Orthorhombic Zr2ZnIn from first principles

The starting structure is a calculated one from the Alexandria database (agm003180657).

r2SCAN: meta-GGA DFT (our DFT code), gave the structure
PBEsol: plane-wave DFT (our DFT code), relaxed for itself

Computing times, on virtual CPUs of a shared AMD EPYC server
Method | k-points | One run
r2SCAN (our DFT code) | 8×8×12 | 48 s on 1 CPU
PBEsol (our DFT code) | 8×8×12 | 28 s on 1 CPU
revTPSS (VASP) | 8×8×12 | not given
MS0 (VASP) | 8×8×12 | not given
HSE06 (our DFT code) | 7×7×10 | 46 s on 4 CPUs
HSEsol+SOC (our DFT code) | 7×7×10 | 2.5 min on 12 CPUs
RPA@r2SCAN (VASP) | n/a | not given
One run is the wall time to compute the 4-atom cell from scratch, at fixed geometry with those k-points, plus any analysis of its bands, orbitals and charges, which differs between methods. The RPA's time for a cell covers about twenty starts of its program, on the primitive cell and several k-meshes, which count as one run.

The plasma energy is the unscreened one, from the bands' slopes on the Fermi surface, which was sampled on a fine grid of its own, and not on the k-mesh. It is not the plasmon's energy, which is shifted by transitions between bands. Among metals that have been measured, Drude fits to optical data mostly come within 10% of such values for simple and noble metals. They are up to about 40% lower for transition metals and their compounds, and lower still for strongly correlated ones. The mean over directions is a root mean square. The resistivity is only the part that phonons cause in a perfect, ordered crystal, by the Boltzmann equation with harmonic phonons and no thermal expansion. In tests, half of 74 compounds measured 1.1 to 2 times r2SCAN's value, or 1.2 to 2.1 times PBEsol's, in part from their defects. A quarter measured more, carbides often several times as much, and a few about a third less than was computed. The mean over directions is the inverse of the mean conductivity, and is near a polycrystal's value.

The crystal is orthorhombic (Cmmm). Its primitive cell in POSCAR format:
Zr2ZnIn
1.0
3.0769 -4.1921 0
3.0769 4.1921 0
0 0 3.1416
Zn Zr In
1 2 1
Direct
0.5 0.5 0.5
0 0.5 0
0.5 0 0
0 0 0.5

Property | r2SCAN | PBEsol
Formation energy (eV/atom) | −0.332 | −0.307
Volume per atom (Å³) | 20.26 | 19.63
Resistivity from phonons at 300 K (mean over directions), in μΩ cm | 26.4 | 23.9
Drude plasma energy (mean over directions), in eV | 4.09 | 4.32

It has no band gap in r2SCAN, and the states at the Fermi level are mainly Zr d. It has none in HSE06 or HSEsol+SOC either.

At 0 K, r2SCAN finds no imaginary vibration in a supercell of 64 atoms. The RPA's numerical error is about 5 meV per atom in a crystal with a clear gap and 15 in one without, or at times three times that, so it doesn't resolve smaller differences. In RPA@r2SCAN (VASP), at the r2SCAN geometry, this crystal's formation energy from the elements is −0.303 eV/atom.